Relaxed structures: Pb2ZrRuO6

Superlattices of Pb2ZrRuO6 and Sn2ZrRuO6 were built with (0001) interfaces. Each has n planes of Pb and then n of Sn, and n was varied. Each stands free: its atoms and lattice relaxed, so the two kinds of layer share one in-plane lattice. The two pure crystals are given unstrained, in the same structure.

SnPbZrRuO6 (R3m), 2 + 2 superlattice, spin-polarized, unstable to distortion according to a learned potential, relaxed in PBE (VASP):
{"group": "R3m", "cell": {"a": 5.762, "c": 28.777}, "sites": [["O", "9b", 0.0003, 0.5002, 0.1228], ["O", "9b", 0.0075, 0.5037, 0.622], ["O", "9b", 0.0175, 0.5088, 0.8748], ["O", "9b", 0.0176, 0.5088, 0.3754], ["Pb", "3a", 0, 0, 0.3902], ["Pb", "3a", 0, 0, 0.6377], ["Ru", "3a", 0, 0, 0.2512], ["Ru", "3a", 0, 0, 0.7523], ["Sn", "3a", 0, 0, 0.1458], ["Sn", "3a", 0, 0, 0.8967], ["Zr", "3a", 0, 0, 0.0065], ["Zr", "3a", 0, 0, 0.5024]]}
